Tetragonal Cr6N2AsP from first principles

This crystal was built from Cr3NAs (I4/mcm) by replacing 50% of the As by P in an ordered pattern.

PBEsol: plane-wave DFT (our DFT code), gave the structure
HSE06: hybrid DFT (our DFT code), relaxed for itself
PET-OMat-S: machine-learned potential, relaxed for itself
TM: meta-GGA DFT (VASP), at the PBEsol geometry

Computing times, on virtual CPUs of a shared AMD EPYC server
Method | k-points | One run
PBEsol (our DFT code) | 8×8×8 | 2 min on 1 CPU
TM (VASP) | 8×8×8 | not given
r2SCAN (our DFT code) | 8×8×8 | 2.2 min on 1 CPU
HSE06 (our DFT code) | 8×8×8 | 4.1 min on 16 CPUs
HSE12 (our DFT code) | 8×8×8 | 4.7 min on 16 CPUs
PET-OMat-S | n/a | under 1 s on 1 CPU
PBEsol+DMFT (w2dynamics) | 10×10×10 | not given
One run is the wall time to compute the 10-atom cell from scratch, at fixed geometry with those k-points, plus any analysis of its bands, orbitals and charges, which differs between methods. DMFT's k-points and times are for primitive cells, which can have fewer atoms, and one run covers its bands and all the iterations of its loop.

The formation energy's elemental references include orthorhombic P. HSE06 tends to make a metal's bands too wide and its moments too large, so a GGA is often nearer to measurement. TM is Tao and Mo's meta-GGA, which comes from an expansion of the density matrix. The density of states is a broadened average over interpolated bands, and can be 20% or more from the value at the Fermi level itself. Bulk Cr6N2AsP was computed with parallel spins. At its relaxed geometry under PBEsol, one antiparallel start ends about 20 meV per magnetic atom higher, and no other order was tried.

The crystal is tetragonal (I-42m). Its primitive cell in POSCAR format:
Cr6N2AsP
1.0
-2.6024 2.6024 3.9027
2.6024 -2.6024 3.9027
2.6024 2.6024 -3.9027
N Cr P As
2 6 1 1
Direct
0 0 0
0.5 0.5 0
0.25 0.25 0
0.75 0.75 0
0.6868 0.1868 0.8495
0.3373 0.8373 0.1505
0.1627 0.3132 0.5
0.8132 0.6627 0.5
0.75 0.25 0.5
0.25 0.75 0.5

Property | Method and value
Formation energy (eV/atom) | PET-OMat-S gives −0.406
Spin moment per atom (μB) | HSE06 gives 0.75, TM gives 0.43
Volume per atom (Å³) | PET-OMat-S gives 10.86
Bulk modulus (GPa) | PET-OMat-S gives 189
Density of states within 0.4 eV of E_F (states/eV per atom) | HSE06 gives 0.34, TM gives 0.83

Local-orbital WC in the program SIESTA disagrees on the spin moment per atom, giving 0.00 μB. LDA in the program Quantum ESPRESSO disagrees on the spin moment per atom, giving 0.00 μB. Dynamical mean-field theory (PBEsol+DMFT in w2dynamics; U = 5.7 eV and J = 0.7 eV on Cr d; a static U of 2 eV on As p and 6 eV on N p and 2 eV on P p) describes the paramagnet at 600 K. Such results depend on U and J, and some true Mott insulators stay metals. The paramagnet is a Fermi liquid. It has a mass enhancement of 1.7 and no large unscreened d moment.

At 0 K, PBEsol finds no imaginary vibration at the zone centre. Its PBEsol energy of mixing from Cr3NAs and Cr3NP in the I4/mcm structure is −4 meV/atom.